BaAlIn3 (I4mm)

BaAlIn3 was derived from BaMgIn3 (I4mm) by replacing Mg by Al.

Method
Our DFT code relaxed the cell in r2SCAN, with our DFT code's soft PAW datasets, plane waves to 500 eV, Gaussian smearing of 0.1 eV. A copy was also relaxed with the hybrid HSE06 (our DFT code).

Computing times, on virtual CPUs of a shared AMD EPYC server
Method | k-points | One run
r2SCAN (our DFT code) | 9×9×9 | 72 s on 1 CPU
r2SCAN+rVV10 (our DFT code) | 9×9×9 | 42 s on 1 CPU
HSE06 (our DFT code) | 7×7×7 | 56 s on 4 CPUs
HSEsol (our DFT code) | 7×7×7 | 58 s on 4 CPUs
One run is the wall time to compute the 5-atom cell from scratch, at fixed geometry with those k-points, plus any analysis of its bands, orbitals and charges, which differs between methods.

The plasma energy is the unscreened one, from the bands' slopes on the Fermi surface, which was sampled on a fine grid of its own, and not on the k-mesh. It is not the plasmon's energy, which is shifted by transitions between bands. Among metals that have been measured, Drude fits to optical data mostly come within 10% of such values for simple and noble metals. They are up to about 40% lower for transition metals and their compounds, and lower still for strongly correlated ones. The mean over directions is a root mean square, and can be far from the value in any one direction: here the values in the basal plane and along c differ by a factor of up to 1.8. The resistivity is only the part that phonons cause in a perfect, ordered crystal, by the Boltzmann equation with harmonic phonons and no thermal expansion. In tests, half of 74 compounds measured 1.1 to 2 times r2SCAN's value, or 1.2 to 2.1 times PBEsol's, in part from their defects. A quarter measured more, carbides often several times as much, and a few about a third less than was computed. The mean over directions is the inverse of the mean conductivity, and is near a polycrystal's value. HSE06 tends to make a metal's bands too wide and its moments too large, so a GGA is often nearer to measurement.

Structure
data_BaAlIn3
_symmetry_space_group_name_H-M 'I4mm'
_symmetry_Int_Tables_number 107
_cell_length_a 4.911
_cell_length_b 4.911
_cell_length_c 11.751
_cell_angle_alpha 90
_cell_angle_beta 90
_cell_angle_gamma 90
loop_
_atom_site_label
_atom_site_fract_x
_atom_site_fract_y
_atom_site_fract_z
Al1 0 0 0.6222
In1 0 0 0.3908
In2 0 0.5 0.2463
Ba1 0 0 0.0007

Properties
Method | Formation energy (eV/atom) | Volume per atom (Å³) | Resistivity from phonons at 300 K (mean over directions), in μΩ cm | Drude plasma energy (mean over directions), in eV
r2SCAN | −0.453 | 28.34 | 21.2 | 3.91
HSE06 | −0.405 | 28.45 | n/a | n/a

It has no band gap in r2SCAN. It has none in HSE06 or HSEsol either. Local-orbital rev-vdW-DF2 in the program CP2K has no result, as it failed a test of convergence.

Stability
At 0 K, r2SCAN finds no imaginary vibration in a supercell of 135 atoms.